Relaxed structures: SnSi3C2Ge2

Biaxial strain was applied to SnSi3C2Ge2 in the (010) plane. Positive strain is tensile. Indices refer to the conventional cell of the ordered crystal (Cm). On the hexagonal axes of the simpler crystal in which Si and Sn aren't told apart, (010) is of the type {11-20}. The atoms and the rest of the lattice relaxed, so that the only stress is the imposed one.

SnSi3C2Ge2 (Cm), unstable to distortion according to a learned potential, relaxed in PBE (GPAW):
{"group": "Cm", "cell": {"a": 16.314, "b": 3.057, "c": 5.304, "beta": 96.59}, "sites": [["C", "2a", 0.4423, 0.5, 0.2888], ["C", "2a", 0.4465, 0, 0.7912], ["Ge", "2a", 0.1326, 0, 0.7479], ["Ge", "2a", 0.1395, 0.5, 0.1781], ["Si", "2a", 0.3216, 0.5, 0.2436], ["Si", "2a", 0.4797, 0.5, 0.6351], ["Si", "2a", 0.4823, 0, 0.1369], ["Sn", "2a", 0.3056, 0, 0.7284]]}

SnSi3C2Ge2 (Cm), -1% biaxial strain in the (010) plane, relaxed in PBE (GPAW):
{"group": "Cm", "cell": {"a": 16.15, "b": 3.067, "c": 5.251, "beta": 96.61}, "sites": [["C", "2a", 0.4418, 0.5, 0.2877], ["C", "2a", 0.4466, 0, 0.7903], ["Ge", "2a", 0.1332, 0, 0.7497], ["Ge", "2a", 0.1405, 0.5, 0.1823], ["Si", "2a", 0.32, 0.5, 0.2416], ["Si", "2a", 0.4801, 0.5, 0.6353], ["Si", "2a", 0.4824, 0, 0.1379], ["Sn", "2a", 0.3053, 0, 0.7252]]}

SnSi3C2Ge2 (Cm), -0.5% biaxial strain in the (010) plane, relaxed in PBE (GPAW):
{"group": "Cm", "cell": {"a": 16.232, "b": 3.062, "c": 5.277, "beta": 96.61}, "sites": [["C", "2a", 0.442, 0.5, 0.2883], ["C", "2a", 0.4465, 0, 0.7908], ["Ge", "2a", 0.1329, 0, 0.7489], ["Ge", "2a", 0.1401, 0.5, 0.1802], ["Si", "2a", 0.3208, 0.5, 0.2425], ["Si", "2a", 0.4799, 0.5, 0.6353], ["Si", "2a", 0.4823, 0, 0.1374], ["Sn", "2a", 0.3055, 0, 0.7266]]}

SnSi3C2Ge2 (Cm), +0.5% biaxial strain in the (010) plane, relaxed in PBE (GPAW):
{"group": "Cm", "cell": {"a": 16.395, "b": 3.052, "c": 5.33, "beta": 96.61}, "sites": [["C", "2a", 0.4425, 0.5, 0.2893], ["C", "2a", 0.4464, 0, 0.7916], ["Ge", "2a", 0.1323, 0, 0.7477], ["Ge", "2a", 0.1389, 0.5, 0.1762], ["Si", "2a", 0.3223, 0.5, 0.2441], ["Si", "2a", 0.4796, 0.5, 0.6352], ["Si", "2a", 0.4822, 0, 0.1365], ["Sn", "2a", 0.3058, 0, 0.7294]]}

SnSi3C2Ge2 (Cm), +1% biaxial strain in the (010) plane, relaxed in PBE (GPAW):
{"group": "Cm", "cell": {"a": 16.477, "b": 3.048, "c": 5.357, "beta": 96.61}, "sites": [["C", "2a", 0.4427, 0.5, 0.2899], ["C", "2a", 0.4463, 0, 0.792], ["Ge", "2a", 0.132, 0, 0.7467], ["Ge", "2a", 0.1383, 0.5, 0.1742], ["Si", "2a", 0.3231, 0.5, 0.245], ["Si", "2a", 0.4795, 0.5, 0.6352], ["Si", "2a", 0.4821, 0, 0.1361], ["Sn", "2a", 0.306, 0, 0.731]]}

SnSi3C2Ge2 (Cm), +1% biaxial strain in the (010) plane, other dimensions held, relaxed in PBE (GPAW):
{"group": "Cm", "cell": {"a": 16.477, "b": 3.057, "c": 5.357, "beta": 96.61}, "sites": [["C", "2a", 0.4428, 0.5, 0.2897], ["C", "2a", 0.4464, 0, 0.7918], ["Ge", "2a", 0.132, 0, 0.7477], ["Ge", "2a", 0.1383, 0.5, 0.1743], ["Si", "2a", 0.3232, 0.5, 0.2449], ["Si", "2a", 0.4794, 0.5, 0.6353], ["Si", "2a", 0.482, 0, 0.1361], ["Sn", "2a", 0.306, 0, 0.7303]]}
